Relaxed structures from a DFT study of interstitial O in As2Se3 (C2/m)

They can include metastable forms and reference structures, such as a clean host or a free molecule. Learned potentials proposed many of the starting structures, and made any amorphous part.

A periodic cell (As20OSe30, charge -2), relaxed in r2SCAN+rVV10:
51
Lattice="-0.8078 0 9.4708 6.8407 -9.333 0.0162 6.8407 9.333 0.0162" pbc="T T T"
Se 5.142 -5.579 0.193
Se 5.139 -1.882 0.194
Se 11.882 0.058 0.315
Se 5.037 1.81 0.299
Se 4.98 5.599 0.285
As 9.577 0.054 1.246
As 2.731 1.814 1.227
As 9.536 -3.734 1.404
As 2.834 -1.962 1.392
As 9.677 3.829 1.407
Se 7.241 3.574 2.525
Se 7.238 7.623 2.528
Se 7.1 -7.464 2.767
Se 7.096 -3.732 2.758
Se 7.103 -0.003 2.765
Se 3.524 -3.73 3.057
Se 3.468 3.745 3.229
Se 10.313 -1.882 3.258
Se 3.548 -0.009 3.26
Se 10.39 1.876 3.277
O 5.8 5.591 3.922
As 7.624 5.599 3.954
As 8.088 -5.606 4.118
As 8.088 -1.862 4.119
As 1.287 0.009 4.06
As 8.128 1.856 4.075
As 4.607 5.602 5.231
As 4.702 -5.642 5.343
As 4.695 -1.821 5.338
As 11.645 -0.039 5.39
As 4.806 1.907 5.371
Se 9.397 -0.023 6.248
Se 2.558 1.893 6.227
Se 2.503 -1.867 6.291
Se 9.35 3.736 6.307
Se 5.793 -7.471 6.682
Se 5.667 -3.729 6.716
Se 8.923 -3.733 6.685
Se 5.79 0.007 6.678
Se 5.703 3.807 6.698
Se 5.707 7.392 6.691
As 3.386 -3.734 8.103
As 10.068 -1.972 8.101
As 3.23 3.835 8.083
As 3.372 -0.013 8.2
As 10.219 1.878 8.215
Se 1.052 0.03 9.136
Se 7.899 1.833 9.156
Se 7.836 -5.652 9.276
Se 7.837 -1.812 9.275
Se 7.872 5.598 9.293

A periodic cell (As20OSe30), relaxed in r2SCAN+rVV10:
51
Lattice="-0.8078 0 9.4708 6.8407 -9.333 0.0162 6.8407 9.333 0.0162" pbc="T T T"
Se 4.999 5.6 0.235
Se 5.084 -5.64 0.253
Se 5.078 -1.82 0.251
Se 11.852 -0.032 0.366
Se 5.005 1.899 0.352
As 9.067 -3.731 1.061
As 2.709 -1.858 1.235
As 9.557 3.722 1.249
As 9.559 -0.014 1.369
As 2.715 1.885 1.362
O 7.172 -3.726 1.515
Se 7.091 3.743 2.603
Se 7.089 7.455 2.607
Se 7.075 -7.473 2.832
Se 7.08 0.007 2.823
Se 3.448 0.005 3.12
Se 10.291 1.86 3.137
Se 3.424 -3.735 3.192
Se 10.238 -1.88 3.194
Se 3.395 3.746 3.174
Se 6.871 -3.725 3.27
As 1.213 -0.053 4.041
As 8.053 1.92 4.049
As 8.012 5.598 3.984
As 8.167 -1.685 4.339
As 8.173 -5.787 4.352
As 11.621 -0.022 5.313
As 4.779 1.888 5.299
As 4.877 5.598 5.347
As 4.788 -5.637 5.365
As 4.784 -1.829 5.364
Se 9.382 0.052 6.225
Se 2.534 1.814 6.202
Se 9.488 -3.732 6.258
Se 2.587 -1.878 6.3
Se 9.434 3.742 6.317
Se 5.846 -3.729 6.636
Se 5.771 -7.518 6.706
Se 5.765 0.053 6.706
Se 5.818 3.697 6.668
Se 5.822 7.495 6.663
As 3.409 -3.737 8.15
As 10.238 -1.92 8.21
As 3.325 -0.014 8.166
As 10.174 1.875 8.179
As 3.393 3.787 8.198
Se 7.841 -5.641 9.004
Se 7.846 -1.823 8.997
Se 7.924 5.596 9.111
Se 1.004 -0.016 9.154
Se 7.85 1.874 9.166

A periodic cell (As20OSe30, charge -1, atomic moments summing to 0.7 μB), relaxed in r2SCAN+rVV10:
51
Lattice="-0.8078 0 9.4708 6.8407 -9.333 0.0162 6.8407 9.333 0.0162" pbc="T T T"
Se 5.15 -5.61 0.226
Se 5.146 -1.851 0.226
Se 5.002 1.888 0.239
Se 11.849 -0.019 0.255
Se 4.979 5.599 0.287
As 9.547 0.054 1.224
As 2.698 1.817 1.206
As 9.538 -3.735 1.435
As 2.852 -1.962 1.417
As 9.694 3.832 1.434
Se 7.211 3.616 2.53
Se 7.209 7.577 2.538
Se 7.098 -7.499 2.725
Se 7.083 -3.732 2.724
Se 7.102 0.027 2.724
Se 3.486 -3.73 3.108
Se 3.551 -0.005 3.233
Se 3.431 3.748 3.231
Se 10.274 -1.888 3.262
Se 10.392 1.874 3.251
As 1.284 -0.006 4.036
As 8.124 1.87 4.05
O 5.7 5.587 3.998
As 7.559 5.596 3.996
As 8.045 -5.617 4.095
As 8.044 -1.854 4.101
As 4.773 -5.627 5.355
As 4.765 -1.835 5.351
As 11.65 -0.017 5.38
As 4.81 1.888 5.366
As 4.644 5.603 5.404
Se 9.409 -0.008 6.242
Se 2.568 1.88 6.22
Se 2.561 -1.879 6.298
Se 9.407 3.747 6.313
Se 8.888 -3.733 6.574
Se 5.81 -7.476 6.684
Se 5.766 -3.729 6.733
Se 5.806 0.012 6.68
Se 5.747 3.778 6.733
Se 5.756 7.422 6.722
As 10.075 -1.928 8.148
As 3.341 -0.033 8.149
As 3.235 3.793 8.133
As 3.409 -3.734 8.164
As 10.19 1.899 8.166
Se 1.042 0.009 9.127
Se 7.889 1.856 9.149
Se 7.83 -5.634 9.235
Se 7.833 -1.83 9.235
Se 7.934 5.598 9.257

A periodic cell (As20OSe30), relaxed in r2SCAN+rVV10:
51
Lattice="-0.8078 0 9.4708 6.8407 -9.333 0.0162 6.8407 9.333 0.0162" pbc="T T T"
Se 5.075 -5.513 0.306
Se 4.986 -1.801 0.347
Se 5.018 5.572 0.344
Se 12.051 0.022 0.382
Se 4.871 1.898 0.416
As 2.499 1.859 1.25
As 2.683 -1.834 1.283
As 9.643 0.054 1.331
As 9.588 3.774 1.293
As 9.555 -3.721 1.37
Se 6.541 -7.82 2.18
Se 7.101 0.105 2.633
Se 6.935 7.228 2.592
Se 7.055 -3.553 2.72
Se 7.083 3.741 2.71
Se 3.075 0.057 3.2
Se 3.339 3.762 3.192
Se 3.442 -3.66 3.258
Se 10.285 -1.845 3.293
Se 10.291 1.917 3.321
O 7.041 -6.633 3.749
As 0.723 -0.078 3.74
As 7.999 -1.724 4.038
As 8.022 1.906 4.083
As 8.025 5.576 4.086
As 8.025 -5.281 4.261
As 4.734 -5.563 5.361
As 4.806 -1.798 5.395
As 11.613 0.042 5.408
As 4.789 1.919 5.414
As 4.778 5.63 5.374
Se 2.57 -1.795 6.316
Se 2.558 1.9 6.319
Se 9.376 -3.602 6.426
Se 9.43 0.05 6.364
Se 9.402 3.767 6.403
Se 5.765 -7.405 6.747
Se 5.762 -3.637 6.708
Se 5.767 3.763 6.734
Se 5.812 7.441 6.676
Se 5.793 0.073 6.757
As 3.321 -3.649 8.118
As 10.221 -1.914 8.175
As 3.337 0.046 8.164
As 10.313 1.941 8.199
As 3.285 3.708 8.205
Se 7.801 -5.516 9.136
Se 1.001 -0.024 9.084
Se 7.937 -1.773 9.201
Se 7.857 5.583 9.152
Se 7.934 1.89 9.251

A periodic cell (As20OSe30), relaxed in r2SCAN+rVV10:
51
Lattice="-0.8078 0 9.4708 6.8407 -9.333 0.0162 6.8407 9.333 0.0162" pbc="T T T"
Se 4.988 -5.535 0.348
Se 4.984 -1.837 0.307
Se 11.896 0.019 0.345
Se 4.936 1.867 0.287
Se 5.003 5.564 0.327
As 9.544 0.034 1.318
As 2.592 1.876 1.293
As 9.533 -3.707 1.365
As 2.671 -1.877 1.354
As 9.477 3.704 1.352
Se 7.065 -7.467 2.742
Se 7.091 -3.674 2.774
Se 7.128 -0.019 2.772
Se 7.084 3.69 2.781
Se 7.113 7.437 2.755
Se 3.47 0.019 3.102
Se 3.457 -3.743 3.174
Se 10.356 -1.922 3.193
Se 10.321 1.882 3.189
Se 3.411 3.713 3.167
As 8.034 -5.606 4.095
As 8.113 -1.87 4.129
As 1.286 0.003 4.086
As 8.105 1.853 4.115
As 8.086 5.597 4.122
As 11.765 -0.299 5.246
As 4.778 -1.821 5.404
As 4.802 1.838 5.448
As 4.833 5.461 5.444
As 4.95 -5.481 5.586
O 6.056 -8.401 5.995
Se 2.523 -1.849 6.223
Se 2.543 1.866 6.247
Se 9.412 -3.737 6.286
Se 9.63 0.009 6.283
Se 9.506 3.748 6.306
Se 5.812 -3.568 6.844
Se 5.769 -0.005 6.787
Se 5.818 7.27 6.751
Se 5.756 3.636 6.858
Se 6.001 -7.048 7.209
As 3.268 -3.712 8.22
As 10.181 -1.866 8.186
As 3.259 0.01 8.189
As 3.258 3.746 8.19
As 10.249 1.899 8.255
Se 7.76 -5.511 9.212
Se 7.873 -1.824 9.162
Se 0.948 -0.018 9.166
Se 7.849 1.845 9.215
Se 7.815 5.585 9.198

A periodic cell (As20OSe30, charge -1, atomic moments summing to 0.7 μB), relaxed in r2SCAN+rVV10:
51
Lattice="-0.8078 0 9.4708 6.8407 -9.333 0.0162 6.8407 9.333 0.0162" pbc="T T T"
Se 4.971 -1.868 0.22
Se 4.968 1.852 0.222
Se 4.966 -5.549 0.337
Se 11.916 -0.008 0.282
Se 4.966 5.536 0.337
As 9.505 -3.72 1.318
As 9.561 -0.013 1.302
As 9.506 3.701 1.321
As 2.681 -1.789 1.396
As 2.675 1.772 1.401
Se 7.06 -7.396 2.638
Se 7.066 7.383 2.637
Se 7.061 -3.687 2.746
Se 7.138 -0.015 2.661
Se 7.06 3.67 2.738
Se 3.434 -0.009 3.018
Se 10.333 -1.881 3.125
Se 10.325 1.862 3.131
Se 3.423 -3.752 3.158
Se 3.428 3.734 3.154
As 8.123 -1.862 4.047
As 8.11 1.843 4.042
As 8.042 -5.601 4.084
As 0.738 -0.006 4.077
As 8.036 5.586 4.081
O 12.568 -0.005 4.587
As 4.689 -1.825 5.332
As 4.694 1.804 5.333
As 4.854 -5.513 5.4
As 4.871 5.497 5.405
Se 9.436 -3.727 6.215
Se 2.447 -1.886 6.226
Se 9.787 -0.006 6.171
Se 2.452 1.869 6.229
Se 9.423 3.71 6.225
As 12.15 -0.003 6.283
Se 5.752 -3.584 6.659
Se 5.697 -0.013 6.686
Se 5.756 3.561 6.66
Se 5.946 -6.952 7.019
Se 5.951 6.941 7.024
As 3.184 -3.699 8.163
As 10.21 -1.946 8.204
As 3.248 -0.011 8.17
As 10.206 1.931 8.207
As 3.188 3.679 8.165
Se 7.88 -1.851 9.133
Se 7.879 1.835 9.135
Se 7.782 -5.528 9.156
Se 0.948 -0.013 9.172
Se 7.778 5.508 9.16

A periodic cell (As20OSe30, charge -2), relaxed in r2SCAN+rVV10:
51
Lattice="-0.8078 0 9.4708 6.8407 -9.333 0.0162 6.8407 9.333 0.0162" pbc="T T T"
Se 5.147 5.582 0.127
Se 4.999 -5.549 0.243
Se 5.04 1.834 0.186
Se 4.929 -1.79 0.288
Se 11.922 -0.05 0.335
As 9.676 -3.78 1.34
As 2.585 -1.827 1.259
As 9.613 -0.001 1.282
As 2.841 1.993 1.401
As 9.533 3.77 1.432
Se 7.289 -3.667 2.458
Se 7.156 -7.459 2.688
Se 7.173 0.059 2.804
Se 7.226 3.695 2.842
Se 7.087 7.439 2.826
Se 3.857 3.736 2.859
Se 3.559 -3.73 3.183
Se 3.483 0.008 3.231
Se 10.359 -1.883 3.292
Se 10.491 1.912 3.272
As 8.07 -1.899 4.016
As 8.044 -5.556 4.051
As 1.239 0.048 4.095
As 8.279 1.865 4.215
As 8.206 5.622 4.175
O 6.51 -5.152 4.846
As 4.591 1.872 5.279
As 4.676 5.625 5.331
As 11.625 0.043 5.405
As 4.882 -5.544 5.474
As 4.781 -1.887 5.479
Se 2.493 -1.876 6.202
Se 2.373 1.924 6.211
Se 9.32 -3.725 6.315
Se 9.382 0.01 6.265
Se 9.062 3.727 6.602
Se 5.683 0.068 6.696
Se 5.652 3.696 6.653
Se 5.788 7.444 6.677
Se 5.699 -7.478 6.838
Se 5.556 -3.638 7.062
As 10.033 1.986 8.098
As 3.327 3.781 8.061
As 3.178 -3.782 8.155
As 10.271 -1.823 8.237
As 3.243 -0.009 8.221
Se 7.87 -5.552 9.241
Se 7.93 -1.787 9.201
Se 0.934 -0.053 9.171
Se 7.816 1.842 9.313
Se 7.703 5.572 9.381

A periodic cell (As20OSe30, charge -2), relaxed in r2SCAN+rVV10:
51
Lattice="-0.8078 0 9.4708 6.8407 -9.333 0.0162 6.8407 9.333 0.0162" pbc="T T T"
Se 4.942 -1.857 0.206
Se 11.952 -0.01 0.248
Se 4.939 1.842 0.209
Se 4.963 -5.502 0.373
Se 4.966 5.491 0.373
As 9.518 -3.718 1.321
As 9.575 -0.009 1.261
As 9.515 3.703 1.318
As 2.671 -1.792 1.411
As 2.665 1.774 1.408
Se 7.057 -7.399 2.646
Se 7.198 -0.014 2.62
Se 7.061 7.382 2.646
Se 7.071 -3.651 2.766
Se 7.07 3.629 2.767
Se 3.508 -0.007 2.966
Se 10.353 -1.874 3.148
Se 10.35 1.857 3.147
Se 3.398 -3.741 3.156
Se 3.396 3.72 3.156
As 8.017 -5.602 4.096
As 8.143 -1.854 4.058
As 0.776 -0.006 4.092
As 8.14 1.833 4.057
As 8.018 5.585 4.096
O 12.694 -0.005 4.692
As 4.628 -1.79 5.317
As 4.622 1.776 5.319
As 4.8 5.447 5.347
As 4.805 -5.466 5.351
Se 9.372 -3.726 6.209
Se 2.377 -1.885 6.223
Se 9.966 -0.01 6.234
Se 2.372 1.869 6.229
Se 9.376 3.712 6.21
As 12.374 -0.01 6.435
Se 5.702 -3.531 6.614
Se 5.698 3.515 6.615
Se 5.654 -0.006 6.674
Se 5.918 -6.826 6.946
Se 5.917 6.808 6.94
As 3.183 -3.715 8.195
As 10.256 -1.934 8.164
As 3.185 -0.009 8.162
As 10.257 1.915 8.165
As 3.179 3.698 8.201
Se 7.897 -1.844 9.126
Se 7.897 1.823 9.127
Se 7.776 -5.501 9.185
Se 0.917 -0.012 9.185
Se 7.779 5.486 9.18

A periodic cell (As40OSe60, charge -1, atomic moments summing to 0.7 μB), relaxed in r2SCAN+rVV10:
101
Lattice="-13.6814 0 -0.0324 -6.0329 9.333 -9.487 -6.0329 -9.333 -9.487" pbc="T T T"
Se -13.896 0.006 -18.669
As -16.248 0.007 -17.644
Se -11.875 -1.919 -16.354
Se -11.885 1.921 -16.361
Se -18.668 -0.002 -16.253
Se -22.35 -0.003 -15.881
Se -15.442 -1.86 -15.848
Se -15.449 1.865 -15.847
As -10.853 -3.727 -14.884
As -17.653 -1.859 -14.88
As -11.431 0.006 -14.853
As -17.662 1.872 -14.888
As -10.866 3.728 -14.899
O -13.334 0.016 -14.476
As -14.088 -3.857 -13.596
As -20.936 -1.87 -13.605
As -20.933 1.862 -13.602
As -14.074 3.842 -13.588
Se -16.156 0.001 -12.773
As -13.767 0 -12.786
Se -9.528 -5.587 -12.669
Se -16.336 -3.75 -12.689
Se -9.488 -1.849 -12.664
Se -9.485 1.855 -12.668
Se -16.327 3.749 -12.693
Se -9.518 5.59 -12.668
Se -13.124 -5.741 -12.296
Se -19.947 -3.738 -12.252
Se -19.913 -0.001 -12.253
Se -19.942 3.737 -12.25
Se -13.126 5.733 -12.284
Se -12.98 -2.341 -12.029
Se -12.969 2.331 -12.019
As -8.752 -7.478 -10.783
As -15.644 -5.683 -10.802
As -8.762 -3.736 -10.787
As -15.549 -1.966 -10.785
As -8.743 0.002 -10.813
As -15.562 1.954 -10.784
As -8.754 3.729 -10.789
As -15.646 5.675 -10.807
As -8.753 7.472 -10.786
Se -17.941 -5.603 -9.856
Se -17.885 -1.871 -9.857
Se -11.073 -0.001 -9.862
Se -17.886 1.862 -9.856
Se -17.943 5.589 -9.862
Se -11.084 -7.464 -9.803
Se -11.069 -3.764 -9.803
Se -11.059 3.766 -9.804
Se -11.083 7.462 -9.801
Se -14.689 -7.48 -9.182
Se -7.866 -5.608 -9.161
Se -14.746 -3.775 -9.154
Se -7.889 -1.87 -9.156
Se -14.674 0.001 -9.17
Se -14.75 3.777 -9.158
Se -7.859 5.616 -9.167
Se -14.686 7.482 -9.189
Se -7.887 1.88 -9.149
As -17.095 -3.783 -8.252
As -17.095 3.791 -8.251
As -10.233 -1.889 -8.21
As -16.996 -0.001 -8.211
As -10.229 1.903 -8.209
As -16.995 -7.571 -8.067
As -10.182 -5.648 -8.143
As -10.174 5.662 -8.142
As -16.994 7.575 -8.065
Se -12.663 -5.613 -6.752
Se -5.847 -3.739 -6.751
Se -12.712 -1.891 -6.803
Se -5.827 0.002 -6.775
Se -12.711 1.897 -6.801
Se -12.656 5.623 -6.751
Se -5.85 3.745 -6.735
Se -16.27 -5.6 -6.341
Se -9.458 -3.715 -6.326
Se -16.28 -1.875 -6.341
Se -9.501 0 -6.348
Se -16.281 1.871 -6.335
Se -9.45 3.715 -6.326
Se -16.266 5.595 -6.336
As -11.736 0.007 -5.459
As -11.686 -3.718 -5.4
As -4.825 -1.858 -5.399
As -4.828 1.863 -5.394
As -11.681 3.732 -5.402
As -8.135 -1.813 -4.15
As -14.968 -0.002 -4.154
As -8.14 1.8 -4.151
As -14.928 -3.739 -4.125
As -14.939 3.733 -4.128
Se -10.37 -1.844 -3.178
Se -3.506 0.003 -3.159
Se -10.374 1.85 -3.178
Se -13.944 -1.858 -2.772
Se -7.1 -0.006 -2.779
Se -13.945 1.858 -2.777
As -9.557 -0.008 -1.272
Se -11.881 -0.004 -0.292

A periodic cell (As40OSe60, charge -2), relaxed in r2SCAN+rVV10:
101
Lattice="-13.6814 0 -0.0324 -6.0329 9.333 -9.487 -6.0329 -9.333 -9.487" pbc="T T T"
Se -13.869 0.004 -18.68
As -16.22 0.003 -17.601
Se -11.865 -1.917 -16.35
Se -11.869 1.922 -16.35
Se -18.607 0.005 -16.22
Se -22.256 0.009 -15.893
Se -15.397 -1.862 -15.808
Se -15.398 1.867 -15.81
As -10.858 -3.731 -14.873
As -10.863 3.732 -14.877
As -17.6 -1.861 -14.838
As -11.429 0.002 -14.826
As -17.6 1.866 -14.838
O -13.233 -0.01 -14.366
As -14.091 -3.916 -13.646
As -20.933 -1.863 -13.607
As -20.93 1.867 -13.601
As -14.086 3.922 -13.643
Se -9.545 -5.581 -12.661
Se -16.348 -3.767 -12.711
Se -15.997 0.004 -12.731
Se -16.343 3.766 -12.701
Se -9.536 5.584 -12.658
Se -9.487 -1.844 -12.647
As -13.57 0.003 -12.621
Se -9.486 1.851 -12.646
Se -13.144 -5.797 -12.325
Se -19.951 -3.734 -12.262
Se -19.904 0.001 -12.254
Se -19.942 3.735 -12.254
Se -13.131 5.799 -12.325
Se -12.988 -2.481 -12.102
Se -12.975 2.481 -12.113
As -8.747 -7.482 -10.774
As -15.641 -5.695 -10.808
As -8.754 -3.739 -10.775
As -15.493 -1.989 -10.843
As -8.756 0.001 -10.814
As -15.495 1.983 -10.845
As -8.753 3.739 -10.774
As -15.63 5.691 -10.804
As -8.744 7.48 -10.774
Se -17.932 -5.594 -9.861
Se -17.849 -1.863 -9.874
Se -11.085 0.006 -9.909
Se -17.84 1.87 -9.88
Se -17.921 5.592 -9.852
Se -11.07 -7.472 -9.769
Se -11.056 -3.793 -9.791
Se -11.053 3.798 -9.792
Se -11.068 7.476 -9.77
Se -14.683 -7.481 -9.202
Se -7.85 -5.615 -9.156
Se -14.731 -3.82 -9.152
Se -14.645 -0.009 -9.184
Se -7.85 5.619 -9.153
Se -14.679 7.486 -9.199
Se -7.903 -1.871 -9.131
Se -7.9 1.877 -9.127
Se -14.726 3.82 -9.144
As -17.064 -3.782 -8.272
As -16.956 -0.007 -8.266
As -17.057 3.784 -8.267
As -10.245 -1.888 -8.214
As -10.242 1.896 -8.211
As -10.165 -5.642 -8.13
As -10.164 5.652 -8.128
As -16.967 -7.572 -8.044
As -16.968 7.586 -8.035
Se -12.748 -1.898 -6.819
Se -5.822 0.005 -6.774
Se -12.747 1.899 -6.817
Se -12.641 -5.639 -6.72
Se -5.842 -3.74 -6.741
Se -5.84 3.745 -6.736
Se -12.641 5.644 -6.715
Se -9.544 0 -6.367
Se -16.264 -5.607 -6.319
Se -9.479 -3.675 -6.336
Se -16.27 -1.88 -6.319
Se -16.261 1.874 -6.305
Se -9.477 3.68 -6.334
Se -16.258 5.608 -6.311
As -11.781 0.002 -5.477
As -11.71 -3.713 -5.406
As -4.826 -1.855 -5.396
As -4.82 1.86 -5.393
As -11.706 3.718 -5.402
As -15.01 0.002 -4.187
As -8.152 1.766 -4.151
As -14.965 3.737 -4.152
As -14.949 -3.736 -4.135
As -8.147 -1.766 -4.148
Se -10.392 -1.84 -3.174
Se -10.397 1.833 -3.18
Se -3.531 -0.001 -3.147
Se -13.958 -1.858 -2.799
Se -7.113 0.002 -2.764
Se -13.964 1.859 -2.808
As -9.577 -0.006 -1.268
Se -11.878 -0.005 -0.267

A periodic cell (As40OSe60), relaxed in r2SCAN+rVV10:
101
Lattice="-13.6814 0 -0.0324 -6.0329 9.333 -9.487 -6.0329 -9.333 -9.487" pbc="T T T"
Se -13.871 0.007 -18.665
As -16.203 0.015 -17.687
Se -11.826 -1.853 -16.237
Se -18.67 0.061 -16.243
Se -11.828 1.878 -16.24
Se -15.422 -1.851 -15.802
Se -22.272 0.021 -15.826
Se -15.405 1.865 -15.795
As -10.838 -3.723 -14.857
As -17.666 -1.761 -14.872
As -10.828 0.015 -14.866
As -10.834 3.746 -14.867
As -17.639 1.87 -14.849
As -14.07 -3.707 -13.597
As -20.925 -1.868 -13.617
As -14.055 0.016 -13.582
As -20.916 1.873 -13.596
As -14.075 3.747 -13.6
Se -16.304 3.723 -12.651
Se -9.56 -5.587 -12.618
Se -16.281 -3.656 -12.616
Se -9.478 -1.848 -12.648
Se -16.283 0.016 -12.645
Se -9.476 1.861 -12.638
Se -9.496 5.591 -12.648
Se -19.95 -3.737 -12.265
Se -13.09 5.634 -12.254
Se -13.097 -5.601 -12.25
Se -13.046 -1.864 -12.221
Se -19.914 0.002 -12.237
Se -13.052 1.88 -12.228
Se -19.92 3.735 -12.232
As -8.707 -7.481 -10.806
As -15.55 -5.618 -10.82
As -8.709 -3.755 -10.808
As -15.493 -1.877 -10.8
As -8.69 -0.002 -10.798
As -15.506 1.884 -10.791
As -8.723 3.73 -10.755
As -15.535 5.634 -10.807
As -8.732 7.448 -10.789
Se -11.076 -7.466 -9.78
Se -17.883 -5.583 -9.835
Se -11.037 -3.76 -9.817
Se -17.85 -1.855 -9.839
Se -11.042 -0.037 -9.837
Se -17.851 1.878 -9.822
Se -11.065 3.735 -9.818
Se -17.874 5.606 -9.821
Se -11.055 7.488 -9.819
Se -14.679 -7.457 -9.183
Se -7.831 -5.621 -9.184
Se -14.66 -3.73 -9.159
Se -7.825 -1.883 -9.16
Se -14.649 -0.008 -9.169
Se -14.675 7.491 -9.189
Se -7.861 1.871 -9.131
Se -14.663 3.765 -9.15
Se -7.868 5.595 -9.126
As -17.015 -7.448 -8.197
As -10.165 -5.639 -8.2
As -16.99 -3.729 -8.208
As -10.132 -1.92 -8.198
As -16.994 0 -8.195
As -10.227 1.83 -8.223
As -17.004 3.756 -8.197
As -17.012 7.498 -8.203
As -10.198 5.618 -8.145
Se -12.847 1.461 -7.08
Se -12.656 -2.045 -6.803
Se -5.79 0.009 -6.756
Se -12.627 -5.63 -6.734
Se -5.798 -3.729 -6.748
Se -5.805 3.743 -6.738
Se -12.665 5.769 -6.735
Se -16.24 -5.596 -6.331
Se -9.368 -3.751 -6.295
Se -16.242 -1.865 -6.312
Se -9.451 -0.027 -6.322
Se -16.242 1.878 -6.292
Se -9.532 3.746 -6.271
Se -16.24 5.617 -6.301
O -12.761 2.7 -5.735
As -11.744 -0.151 -5.538
As -11.604 -3.807 -5.362
As -4.803 -1.861 -5.37
As -4.81 1.873 -5.37
As -11.679 4.044 -5.191
As -14.901 -3.741 -4.118
As -8.086 -1.848 -4.142
As -14.917 -0.009 -4.118
As -8.1 1.89 -4.128
As -15.004 3.722 -4.146
Se -10.31 -1.855 -3.179
Se -3.477 -0.019 -3.162
Se -10.325 1.897 -3.157
Se -13.901 -1.876 -2.758
Se -7.082 0.029 -2.777
Se -13.975 1.87 -2.724
As -9.52 0.025 -1.33
Se -11.858 0.007 -0.336

A periodic cell (As20OSe30, charge -2), relaxed in r2SCAN+rVV10:
51
Lattice="-0.8078 0 9.4708 6.8407 -9.333 0.0162 6.8407 9.333 0.0162" pbc="T T T"
Se 4.99 -5.604 0.191
Se 5.02 1.805 0.214
Se 5.025 5.647 0.211
Se 4.958 -1.837 0.319
Se 11.806 -0.045 0.341
As 2.636 -1.886 1.268
As 9.485 0.003 1.286
As 9.629 -3.838 1.406
As 2.792 1.963 1.391
As 9.481 3.727 1.393
Se 7.157 -7.404 2.792
Se 7.161 -3.81 2.779
Se 7.074 -0.009 2.813
Se 3.934 3.728 2.8
Se 7.196 3.723 2.782
Se 7.071 7.459 2.812
Se 3.525 -3.739 3.186
Se 3.46 0.016 3.235
Se 10.371 1.856 3.204
Se 10.301 -1.904 3.257
As 8.051 -1.915 4.111
As 1.214 0.03 4.101
As 8.179 1.818 4.155
As 8.173 5.63 4.153
As 8.242 -5.609 4.256
As 4.731 -1.862 5.413
As 11.575 -0.019 5.427
As 4.758 1.858 5.358
As 4.763 5.596 5.367
As 5.212 -5.603 5.533
O 7.046 -5.588 5.552
Se 2.47 -1.878 6.211
Se 9.314 -0.004 6.227
Se 2.539 1.878 6.233
Se 9.385 -3.754 6.258
Se 9.333 3.722 6.432
Se 5.745 0.006 6.72
Se 5.754 3.722 6.719
Se 5.753 7.451 6.723
Se 5.625 -7.629 6.955
Se 5.618 -3.579 6.967
As 3.188 -3.828 8.083
As 10.033 1.945 8.099
As 3.322 3.73 8.097
As 10.123 -1.827 8.249
As 3.275 -0.056 8.235
Se 7.881 -5.606 9.205
Se 7.82 -1.812 9.191
Se 0.973 -0.067 9.175
Se 7.728 1.88 9.299
Se 7.72 5.566 9.302

A periodic cell (As40OSe60, charge -2), relaxed in r2SCAN+rVV10:
101
Lattice="-13.6814 0 -0.0324 -6.0329 9.333 -9.487 -6.0329 -9.333 -9.487" pbc="T T T"
Se -13.913 -0.009 -18.697
As -16.25 -0.004 -17.756
Se -11.767 -1.892 -16.258
Se -11.841 1.866 -16.296
Se -18.668 -0.02 -16.205
Se -22.26 0.022 -15.853
Se -15.374 -1.875 -15.779
Se -15.416 1.863 -15.781
As -10.686 -3.723 -14.867
As -17.617 -1.892 -14.859
As -10.818 0.008 -14.903
As -17.645 1.841 -14.869
As -10.844 3.733 -14.923
As -14.051 -3.711 -13.65
As -14.086 0.008 -13.664
As -20.952 1.873 -13.66
As -14.088 3.733 -13.672
As -20.978 -1.835 -13.63
Se -9.563 -1.855 -12.792
Se -16.274 -3.729 -12.719
Se -16.293 0.01 -12.676
Se -9.514 1.886 -12.72
Se -9.515 5.581 -12.717
Se -9.546 -5.6 -12.626
Se -16.291 3.73 -12.639
Se -13.086 -5.601 -12.254
Se -13.048 -1.86 -12.287
Se -19.954 0.035 -12.289
Se -13.048 1.874 -12.307
Se -19.928 3.733 -12.306
Se -13.049 5.591 -12.303
Se -20.103 -3.57 -12.051
As -8.833 -7.408 -10.937
As -15.506 -5.599 -10.874
As -8.832 -3.789 -10.934
As -8.72 3.735 -10.86
As -15.505 -1.828 -10.812
As -8.747 -0.014 -10.776
As -15.471 1.904 -10.819
As -15.472 5.56 -10.821
As -8.741 7.479 -10.776
Se -17.882 -5.601 -9.894
Se -17.848 -1.822 -9.877
Se -11.06 -0.042 -9.827
Se -17.818 1.886 -9.841
Se -10.993 3.733 -9.771
Se -17.818 5.577 -9.839
Se -11.057 7.505 -9.824
Se -11.172 -7.456 -9.744
Se -11.182 -3.747 -9.733
Se -7.9 -5.596 -9.307
Se -7.778 1.81 -9.298
Se -7.774 5.653 -9.3
Se -14.675 -7.458 -9.199
Se -14.677 -3.745 -9.196
Se -7.885 -1.86 -9.211
Se -14.621 -0.019 -9.186
Se -14.551 3.733 -9.231
Se -14.622 7.488 -9.192
As -17.021 -7.454 -8.267
As -17.024 -3.746 -8.267
As -10.226 -1.864 -8.271
As -10.241 -5.598 -8.213
As -16.966 0.02 -8.217
As -16.945 3.734 -8.173
As -16.967 7.45 -8.218
As -10.016 1.972 -8.078
As -10.023 5.498 -8.083
Se -5.813 -3.735 -6.811
Se -5.737 0.024 -6.774
Se -5.606 3.734 -6.821
Se -12.628 -5.602 -6.736
Se -12.637 -1.846 -6.713
Se -12.522 1.907 -6.682
Se -8.914 3.732 -6.652
Se -12.519 5.561 -6.699
Se -16.259 -5.601 -6.416
Se -16.231 -1.891 -6.364
Se -16.128 1.862 -6.378
Se -16.124 5.602 -6.383
Se -9.389 -3.733 -6.297
Se -9.342 0.007 -6.286
As -11.615 -3.711 -5.38
As -4.791 -1.875 -5.42
As -11.583 0.025 -5.361
As -4.659 1.855 -5.379
As -11.44 3.735 -5.202
As -14.921 -3.739 -4.174
As -8.055 -1.878 -4.178
As -8.024 1.846 -4.17
As -14.951 -0.03 -4.149
As -14.468 3.733 -4.026
O -12.623 3.754 -3.904
Se -3.535 -0.012 -3.299
Se -10.262 -1.88 -3.19
Se -10.247 1.867 -3.237
Se -13.924 -1.897 -2.805
Se -7.023 -0.009 -2.803
Se -14.057 1.703 -2.581
As -9.475 -0.038 -1.325
Se -11.819 -0.045 -0.388
